Relaxed structures: Li2AgInCl6

One point defect at a time was put into Li2AgInCl6: Li vacancy (site 1 of 2); In interstitial. The perfect cell has 30 atoms. Its lattice was held, and the atoms relaxed.

Li2AgInCl6 (R3), relaxed in PBEsol:
{"group": "R3", "cell": {"a": 6.436, "c": 17.658}, "sites": [["Ag", "3a", 0, 0, 0.7987], ["Cl", "9b", 0.0059, 0.323, 0.9118], ["Cl", "9b", 0.043, 0.6954, 0.0763], ["In", "3a", 0, 0, 0.3171], ["Li", "3a", 0, 0, 0.5104], ["Li", "3a", 0, 0, 0.9997]]}

Li2AgInCl6 (R3), relaxed in r2SCAN+rVV10:
{"group": "R3", "cell": {"a": 6.447, "c": 17.697}, "sites": [["Ag", "3a", 0, 0, 0.7981], ["Cl", "9b", 0.0037, 0.3257, 0.9122], ["Cl", "9b", 0.046, 0.7007, 0.0759], ["In", "3a", 0, 0, 0.3174], ["Li", "3a", 0, 0, 0.5112], ["Li", "3a", 0, 0, 0.9995]]}

A neutral Li vacancy (site 1 of 2) in Li2AgInCl6 (R3), 30-atom cell, spin-polarized, relaxed in r2SCAN:
29
Lattice="3.2487 5.6269 0 3.2487 -5.6269 0 0 0 -17.8716" pbc="T T T"
Ag 3.249 1.876 -17.632
Cl 4.229 -3.623 -16.457
Cl 1.246 -1.851 -16.457
Cl 4.272 -0.153 -16.457
Li 3.249 -1.876 -14.375
Cl 2.146 0.055 -13.371
Cl 5.376 1.831 -13.371
Cl 2.223 3.74 -13.371
In 0 0 -12.126
Li 3.249 1.876 -12.003
Cl 4.537 0.21 -10.448
Cl 1.162 1.593 -10.448
Cl 4.048 3.824 -10.448
Ag 3.249 -1.876 -9.701
Li 0 0 -8.7
Cl 2.171 -3.643 -7.444
Cl 5.318 -1.926 -7.444
Cl 2.257 -0.059 -7.444
In 3.249 1.876 -6.23
Li 3.249 -1.876 -5.908
Cl 4.193 0.119 -4.556
Cl 1.255 1.936 -4.556
Cl 4.298 3.572 -4.556
Ag 0 0 -3.176
Li 3.249 1.876 -2.998
Cl 2.222 0.023 -1.509
Cl 5.366 1.913 -1.509
Cl 2.157 3.691 -1.509
In 3.249 -1.876 -0.082

A neutral Li vacancy (site 1 of 2) in Li2AgInCl6 (R3), 30-atom cell, spin-polarized, relaxed in PBEsol:
29
Lattice="3.2181 5.5739 0 3.2181 -5.5739 0 0 0 -17.6579" pbc="T T T"
Ag 3.218 1.858 -17.437
Cl 4.203 -3.587 -16.254
Cl 1.228 -1.846 -16.254
Cl 4.223 -0.141 -16.254
Li 3.218 -1.858 -14.259
Cl 2.143 0.065 -13.213
Cl 5.308 1.824 -13.213
Cl 2.203 3.685 -13.213
In 0 0 -11.985
Li 3.218 1.858 -11.842
Cl 4.488 0.205 -10.295
Cl 1.152 1.585 -10.295
Cl 4.014 3.784 -10.295
Ag 3.218 -1.858 -9.648
Li 0 0 -8.586
Cl 2.166 -3.589 -7.358
Cl 5.243 -1.903 -7.358
Cl 2.245 -0.082 -7.358
In 3.218 1.858 -6.161
Li 3.218 -1.858 -5.84
Cl 4.167 0.113 -4.48
Cl 1.233 1.908 -4.48
Cl 4.254 3.552 -4.48
Ag 0 0 -3.147
Li 3.218 1.858 -2.954
Cl 2.168 0.042 -1.496
Cl 5.316 1.857 -1.496
Cl 2.17 3.676 -1.496
In 3.218 -1.858 -0.098

A neutral Li vacancy (site 1 of 2) in Li2AgInCl6 (R3), 30-atom cell, spin-polarized, relaxed in r2SCAN+rVV10:
29
Lattice="3.2235 5.5832 0 3.2235 -5.5832 0 0 0 -17.6965" pbc="T T T"
Ag 3.223 1.861 -17.412
Cl 4.17 -3.624 -16.264
Cl 1.224 -1.799 -16.264
Cl 4.277 -0.16 -16.264
Li 3.223 -1.861 -14.293
Cl 2.145 0.058 -13.265
Cl 5.324 1.829 -13.265
Cl 2.201 3.696 -13.265
In 0 0 -12.033
Li 3.223 1.861 -11.897
Cl 4.495 0.22 -10.348
Cl 1.167 1.581 -10.348
Cl 4.009 3.782 -10.348
Ag 3.223 -1.861 -9.607
Li 0 0 -8.628
Cl 2.17 -3.622 -7.383
Cl 5.276 -1.893 -7.383
Cl 2.225 -0.068 -7.383
In 3.223 1.861 -6.175
Li 3.223 -1.861 -5.848
Cl 4.155 0.103 -4.505
Cl 1.235 1.934 -4.505
Cl 4.281 3.547 -4.505
Ag 0 0 -3.14
Li 3.223 1.861 -2.946
Cl 2.197 0.03 -1.485
Cl 5.323 1.888 -1.485
Cl 2.151 3.666 -1.485
In 3.223 -1.861 -0.067

A neutral In interstitial in Li2AgInCl6 (R3), 30-atom cell, relaxed in r2SCAN:
31
Lattice="3.2487 5.6269 0 3.2487 -5.6269 0 0 0 -17.8716" pbc="T T T"
Li 0.434 0.014 -17.385
Cl 1.67 -1.718 -16.391
Cl 4.826 -0.253 -16.347
Cl 4.316 -3.716 -15.928
Ag 3.576 1.879 -15.659
Li 3.24 -1.873 -14.503
Cl 2.164 0.009 -13.274
Cl 5.285 1.884 -13.33
Cl 2.174 3.738 -13.315
In 6.449 0.015 -12.127
Li 3.171 1.899 -11.886
Cl 4.466 0.268 -10.481
Cl 1.088 1.617 -10.502
Cl 3.918 3.836 -10.435
Ag 3.146 -1.834 -10.013
Li 6.296 0.028 -8.723
Cl 5.117 -1.89 -7.626
Cl 2.007 -0.017 -7.634
Cl 5.237 1.96 -7.566
In 3.019 1.89 -6.413
Li 3.048 -1.837 -6.225
Cl 3.792 0.075 -4.787
Cl 4.177 3.604 -4.824
Cl 4.356 -3.456 -4.677
Ag 6.274 0.109 -3.812
Li 2.989 2.029 -2.903
In 2.37 -1.52 -2.268
Cl 5.052 1.494 -1.965
Cl 3.025 4.078 -1.53
Cl 1.81 1.041 -1.147
In 4.043 -2.135 -0.065

A neutral In interstitial in Li2AgInCl6 (R3), 30-atom cell, relaxed in PBEsol:
31
Lattice="3.2181 5.5739 0 3.2181 -5.5739 0 0 0 -17.6579" pbc="T T T"
Li 0.387 -0.022 -17.226
Cl 1.627 -1.75 -16.204
Cl 4.75 -0.292 -16.115
Cl 4.264 -3.739 -15.72
Ag 3.516 1.822 -15.587
Li 3.213 -1.856 -14.348
Cl 5.198 1.855 -13.191
Cl 2.144 0.002 -13.11
Cl 2.135 3.668 -13.146
In 6.369 0.01 -11.989
Li 3.135 1.874 -11.75
Cl 4.404 0.262 -10.326
Cl 1.063 1.608 -10.347
Cl 3.886 3.795 -10.285
Ag 3.112 -1.817 -10.023
Li 6.254 0.043 -8.614
Cl 5.057 -1.842 -7.528
Cl 2.008 -0.037 -7.527
Cl 5.215 1.963 -7.46
In 2.993 1.887 -6.34
Li 3.035 -1.814 -6.136
Cl 4.147 3.602 -4.712
Cl 4.303 -3.415 -4.587
Cl 3.753 0.091 -4.645
Ag 6.219 0.133 -3.736
Li 3.011 2.045 -2.889
In 2.397 -1.427 -2.308
Cl 5.062 1.527 -1.896
Cl 3.006 4.067 -1.521
Cl 1.849 1.037 -1.122
In 3.964 -2.163 -0.077

A neutral In interstitial in Li2AgInCl6 (R3), 30-atom cell, relaxed in r2SCAN+rVV10:
31
Lattice="3.2235 5.5832 0 3.2235 -5.5832 0 0 0 -17.6965" pbc="T T T"
Li 0.365 0.003 -17.271
Cl 1.613 -1.702 -16.245
Cl 4.749 -0.274 -16.156
Cl 4.222 -3.73 -15.769
Ag 3.503 1.865 -15.52
Li 3.219 -1.838 -14.396
Cl 2.167 0.01 -13.159
Cl 5.243 1.893 -13.198
Cl 2.155 3.691 -13.2
In 6.4 0.016 -12.025
Li 3.154 1.884 -11.776
Cl 4.425 0.272 -10.375
Cl 1.099 1.597 -10.386
Cl 3.883 3.796 -10.327
Ag 3.124 -1.828 -9.893
Li 6.265 0.033 -8.67
Cl 5.084 -1.846 -7.548
Cl 1.994 -0.035 -7.549
Cl 5.23 1.941 -7.496
In 3.007 1.881 -6.361
Li 3.04 -1.828 -6.151
Cl 4.169 3.57 -4.76
Cl 3.764 0.082 -4.701
Cl 4.322 -3.409 -4.612
Ag 6.238 0.122 -3.758
Li 3.001 2.017 -2.882
In 2.383 -1.474 -2.276
Cl 5.034 1.489 -1.877
Cl 3.003 4.049 -1.529
Cl 1.826 1.028 -1.131
In 3.98 -2.144 -0.064
